Relaxed structures: Ba3HfTi2O9

Hydrostatic pressure was applied to Ba3HfTi2O9. The atoms and the lattice relaxed at each pressure.

Ba3HfTi2O9 (P4/mmm), at 3 GPa, relaxed in PBEsol (VASP):
{"group": "P4/mmm", "cell": {"a": 4.034, "c": 12.01}, "sites": [["Ba", "1c", 0.5, 0.5, 0], ["Ba", "2h", 0.5, 0.5, 0.3256], ["Hf", "1b", 0, 0, 0.5], ["O", "1a", 0, 0, 0], ["O", "2e", 0, 0.5, 0.5], ["O", "2g", 0, 0, 0.3251], ["O", "4i", 0, 0.5, 0.1635], ["Ti", "2g", 0, 0, 0.1635]]}

Ba3HfTi2O9 (P4/mmm), at 6 GPa, relaxed in PBEsol (VASP):
{"group": "P4/mmm", "cell": {"a": 4.014, "c": 11.949}, "sites": [["Ba", "1c", 0.5, 0.5, 0], ["Ba", "2h", 0.5, 0.5, 0.3258], ["Hf", "1b", 0, 0, 0.5], ["O", "1a", 0, 0, 0], ["O", "2e", 0, 0.5, 0.5], ["O", "2g", 0, 0, 0.3252], ["O", "4i", 0, 0.5, 0.1635], ["Ti", "2g", 0, 0, 0.1634]]}

Ba3HfTi2O9 (P4/mmm), at 9 GPa, relaxed in PBEsol (VASP):
{"group": "P4/mmm", "cell": {"a": 3.994, "c": 11.893}, "sites": [["Ba", "1c", 0.5, 0.5, 0], ["Ba", "2h", 0.5, 0.5, 0.326], ["Hf", "1b", 0, 0, 0.5], ["O", "1a", 0, 0, 0], ["O", "2e", 0, 0.5, 0.5], ["O", "2g", 0, 0, 0.3252], ["O", "4i", 0, 0.5, 0.1635], ["Ti", "2g", 0, 0, 0.1634]]}
